Mn5Ni (P-62m)

The starting structure is a calculated one from the Alexandria database (agm003198115).

How was it computed?
Structure relaxed by r2SCAN in our DFT code. Relaxed separately: the hybrid HSE06 (our DFT code) and PBEsol (our DFT code).

Computing times, on virtual CPUs of a shared AMD EPYC server
Method | k-points | One run
r2SCAN (our DFT code) | 10×10×9 | 51 s on 1 CPU
PBEsol (our DFT code) | 10×10×9 | 32 s on 1 CPU
TPSS (VASP) | 10×10×9 | not given
OFR2 (VASP) | 10×10×9 | not given
HSE06 (our DFT code) | 8×8×7 | 44 s on 4 CPUs
RPA@r2SCAN (VASP) | n/a | not given
One run is the wall time to compute the 6-atom cell from scratch, at fixed geometry with those k-points, plus any analysis of its bands, orbitals and charges, which differs between methods. The RPA's time for a cell covers about twenty starts of its program, on the primitive cell and several k-meshes, which count as one run.

The properties listed below are for a state with no moment on Mn or Ni. The formation energy's elemental references include antiferromagnetic fcc Mn. HSE06 tends to make a metal's bands too wide and its moments too large, so a GGA is often nearer to measurement. The density of states is a broadened average over interpolated bands, and can be 20% or more from the value at the Fermi level itself.

Where are the atoms?
{"space_group": "P-62m (No. 189)", "abc_angstrom": [4.275, 4.275, 3.923], "angles": [90, 90, 120], "sites": [["Mn", "2c", 0.3333, 0.6667, 0], ["Mn", "3g", 0, 0.3341, 0.5], ["Ni", "1a", 0, 0, 0]]}

What is known of its stability?
At 0 K, PBEsol finds no imaginary vibration at the zone centre, though HSE06 finds almost no stiffness against one strain. The RPA's numerical error is about 5 meV per atom in a crystal with a clear gap and 15 in one without, or at times three times that, so it doesn't resolve smaller differences. Its formation energies count from magnetic elements whose own energies can be 0.1 to 0.2 eV per atom off. In RPA@r2SCAN (VASP), at the r2SCAN geometry, this crystal's formation energy from the elements is 0.002 eV/atom.

What does the calculation predict?
Property | r2SCAN | HSE06 | PBEsol
Formation energy (eV/atom) | n/a | n/a | −0.051
Volume per atom (Å³) | 10.35 | 10.11 | 10.26
Bulk modulus (GPa) | 302 | n/a | 303
Density of states at E_F (states/eV per atom) | 1.24 | 0.82 | 1.28
Shear modulus (GPa) | 110 | n/a | 132
Debye temperature from elasticity (K) | 539 | n/a | 587

It has no band gap in r2SCAN, and the states at the Fermi level are mainly Mn d. It has none in HSE06 either.